Tetragonal Ir5ZnAl4 from first principles

The starting structure is a calculated one from the Alexandria database (agm003645058).

Method
The geometry is from r2SCAN (our DFT code, 500 eV cutoff) under symmetry constraints. Values from PBEsol (our DFT code) follow a separate relaxation.

Computing times, on virtual CPUs of a shared AMD EPYC server
Method | k-points | One run
r2SCAN (our DFT code) | 11×11×2 | 48 s on 1 CPU
PBEsol (our DFT code) | 11×11×2 | 16 s on 1 CPU
LAK (VASP) | 11×11×2 | not given
HSE06 (our DFT code) | 10×10×2 | 38 s on 4 CPUs
One run is the wall time to compute the 10-atom cell from scratch, at fixed geometry with those k-points, plus any analysis of its bands, orbitals and charges, which differs between methods.

The resistivity is only the part that phonons cause in a perfect, ordered crystal, by the Boltzmann equation with harmonic phonons and no thermal expansion. In tests, half of 74 compounds measured 1.1 to 2 times r2SCAN's value, or 1.2 to 2.1 times PBEsol's, in part from their defects. A quarter measured more, carbides often several times as much, and a few about a third less than was computed. Spin-orbit coupling is left out, and can matter with Ir: in tests with Ta, W, Re, Ir and Pt, leaving it out put the resistivity 4 to 36% low. The mean over directions is the inverse of the mean conductivity, and is near a polycrystal's value.

Structure
The crystal is tetragonal (P4/mmm). Its primitive cell in POSCAR format:
Ir5ZnAl4
1.0
2.9914 0 0
0 2.9914 0
0 0 14.9851
Al Zn Ir
4 1 5
Direct
0.5 0.5 0.1007
0.5 0.5 0.8993
0.5 0.5 0.3029
0.5 0.5 0.6971
0.5 0.5 0.5
0 0 0
0 0 0.1988
0 0 0.8012
0 0 0.3966
0 0 0.6034

Properties
Property | Method and value
Formation energy (eV/atom) | r2SCAN gives −0.918, PBEsol gives −0.812
Volume per atom (Å³) | r2SCAN gives 13.41, PBEsol gives 13.34
Resistivity from phonons at 300 K (mean over directions), in μΩ cm | r2SCAN gives 2.62, PBEsol gives 2.77
Bulk modulus (GPa) | PBEsol gives 245

It has no band gap in r2SCAN. It has none in HSE06 either.

Stability
At 0 K, r2SCAN finds no imaginary vibration in a supercell of 320 atoms.